Relaxed structures: Sb2Te3

Sheets with different numbers of (100) layers were taken from layered Sb2Te3, stacked as in the bulk. Each sheet stands free in vacuum, and its atoms and in-plane lattice relaxed.

Sb2Te3 (Pnma), relaxed in PBE+D3(BJ) (GPAW):
{"group": "Pnma", "cell": {"a": 12.449, "b": 4.209, "c": 11.996}, "sites": [["Sb", "4c", 0.0154, 0.25, 0.3312], ["Sb", "4c", 0.148, 0.75, 0.0437], ["Te", "4c", 0.0615, 0.25, 0.8615], ["Te", "4c", 0.1321, 0.75, 0.4501], ["Te", "4c", 0.219, 0.25, 0.2027]]}
